Relaxed structures: WMo3Se8

One point defect at a time was put into WMo3Se8: Mo-on-Se antisite (site 4 of 4); Se-on-Mo antisite (site 1 of 3). The perfect cell has 24 atoms. Its lattice was held, and the atoms relaxed.

WMo3Se8 (Pmm2), relaxed in r2SCAN+rVV10 (VASP):
{"group": "Pmm2", "cell": {"a": 3.308, "b": 13.117, "c": 5.731}, "sites": [["Mo", "1a", 0, 0, 0.3333], ["Mo", "1c", 0.5, 0, 0.8333], ["Mo", "1d", 0.5, 0.5, 0.1678], ["Se", "2g", 0, 0.1265, 0.6666], ["Se", "2g", 0, 0.3731, 0.3335], ["Se", "2h", 0.5, 0.1265, 0.1666], ["Se", "2h", 0.5, 0.3734, 0.8333], ["W", "1b", 0, 0.5, 0.6655]]}

A neutral Mo-on-Se antisite (site 4 of 4) in WMo3Se8 (Pmm2), 24-atom cell, spin-polarized, relaxed in r2SCAN+rVV10 (VASP):
24
Lattice="-6.6166 0 0 3.3083 0 5.7313 0 13.117 0" pbc="T T T"
Se -4.956 8.171 0.942
Se -1.66 8.171 0.942
Mo -5.001 0.025 0.986
Mo -1.616 0.025 0.986
Se -4.976 4.844 0.954
Se -1.641 4.844 0.954
Se -3.308 1.705 1.941
Mo 0 1.939 1.939
W -3.308 6.501 1.912
W 0 6.526 1.906
Se -3.308 11.494 1.923
Se 0 11.464 1.92
Mo -3.308 0.037 3.829
Mo 0 0.02 3.789
Se -3.308 4.835 3.809
Se 0 4.837 3.791
Se -3.308 8.172 3.811
Se 0 8.174 3.817
Se -1.674 1.703 4.773
Se 1.674 1.703 4.773
Mo -1.657 6.498 4.757
Mo 1.657 6.498 4.757
Se -1.66 11.492 4.784
Se 1.66 11.492 4.784

A neutral Mo-on-Se antisite (site 4 of 4) in WMo3Se8 (Pmm2), 24-atom cell, spin-polarized, relaxed in rev-vdW-DF2 (VASP):
24
Lattice="-6.6057 0 0 3.3028 0 5.7217 0 13.0369 0" pbc="T T T"
Se -4.947 8.153 0.939
Se -1.658 8.153 0.939
Mo -4.997 0.032 0.987
Mo -1.608 0.032 0.987
Se -4.97 4.784 0.953
Se -1.636 4.784 0.953
Se -3.303 1.728 1.938
Mo 0 1.909 1.929
W -3.303 6.462 1.909
W 0 6.488 1.904
Se -3.303 11.396 1.92
Se 0 11.361 1.915
Mo -3.303 0.036 3.822
Mo 0 0.029 3.775
Se -3.303 4.778 3.806
Se 0 4.779 3.785
Se -3.303 8.151 3.808
Se 0 8.154 3.814
Se -1.672 1.726 4.763
Se 1.672 1.726 4.763
Mo -1.654 6.459 4.751
Mo 1.654 6.459 4.751
Se -1.658 11.394 4.774
Se 1.658 11.394 4.774

A neutral Se-on-Mo antisite (site 1 of 3) in WMo3Se8 (Pmm2), 24-atom cell, spin-polarized, relaxed in r2SCAN+rVV10 (VASP):
{"group": "Amm2", "cell": {"a": 13.117, "b": 6.617, "c": 11.463}, "sites": [["Mo", "2a", 0, 0, 0.336], ["Mo", "2a", 0, 0, 0.8358], ["Mo", "2b", 0.5, 0, 0.1657], ["Mo", "4d", 0, 0.2499, 0.5855], ["Se", "2b", 0.5, 0, 0.6081], ["Se", "4c", 0.1262, 0, 0.1692], ["Se", "4c", 0.1264, 0, 0.6691], ["Se", "4c", 0.374, 0, 0.8385], ["Se", "4c", 0.3757, 0, 0.337], ["Se", "8f", 0.1267, 0.25, 0.9189], ["Se", "8f", 0.3639, 0.2325, 0.0836], ["W", "4e", 0.5, 0.2421, 0.9229]]}

A neutral Se-on-Mo antisite (site 1 of 3) in WMo3Se8 (Pmm2), 24-atom cell, spin-polarized, relaxed in rev-vdW-DF2 (VASP) (doubtful):
{"group": "Amm2", "cell": {"a": 13.037, "b": 6.606, "c": 11.443}, "sites": [["Mo", "2a", 0, 0, 0.3362], ["Mo", "2a", 0, 0, 0.8358], ["Mo", "2b", 0.5, 0, 0.1727], ["Mo", "4d", 0, 0.25, 0.0855], ["Se", "2b", 0.5, 0, 0.6036], ["Se", "4c", 0.1283, 0, 0.1694], ["Se", "4c", 0.1285, 0, 0.669], ["Se", "4c", 0.3723, 0, 0.8346], ["Se", "4c", 0.3724, 0, 0.3388], ["Se", "8f", 0.1289, 0.2497, 0.919], ["Se", "8f", 0.3629, 0.229, 0.0846], ["W", "4e", 0.5, 0.2386, 0.9215]]}
